Computed properties of Ga3AlPBi3 (Cm)

This crystal was modelled from Ga3AlPSb3 (Cm; itself made from GaSb by substitution) by replacing Sb by Bi.

We optimised the atoms and lattice with plane-wave PBE in VASP, keeping the symmetry. For comparison we relaxed it with the machine-learned potential PET-OMAD-S.

Computing times, on virtual CPUs of a shared server
Method | k-points | One run
PBE (VASP) | 9×9×5 | 2.7 min on 8 CPUs
r2SCAN (VASP) | 9×9×5 | 7.3 min on 8 CPUs
PET-OMAD-S | n/a | under 1 s on 1 CPU
One run is the wall time to compute the 8-atom cell from scratch, at fixed geometry with those k-points, plus any analysis of its bands, orbitals and charges, which differs between methods.

The density of states is a broadened average over interpolated bands, and can be 20% or more from the value at the Fermi level itself. The formation energy's elemental references include orthorhombic P.

{"space_group": "Cm (No. 8)", "abc_angstrom": [14.525, 4.39, 7.611], "angles": [90, 100.02, 90], "sites": [["Al", "2a", 0.4925, 0, 0.5299], ["P", "2a", 0.4388, 0, 0.8132], ["Ga", "2a", 0.9922, 0, 0.9691], ["Ga", "2a", 0.2711, 0, 0.7514], ["Ga", "2a", 0.744, 0, 0.2515], ["Bi", "2a", 0.9373, 0, 0.312], ["Bi", "2a", 0.1862, 0, 0.0485], ["Bi", "2a", 0.6879, 0, 0.5745]]}

At 0 K, PET-OMAD-S finds no imaginary vibration in a supercell of 64 atoms.

Formation energy (eV/atom): PBE gives −0.037, PET-OMAD-S gives 0.000
Volume per atom (Å³): PBE gives 29.87, PET-OMAD-S gives 28.36
Bulk modulus (GPa): PET-OMAD-S gives 46
Density of states at E_F (states/eV per atom): PBE gives 0.09

It has no band gap in PBE.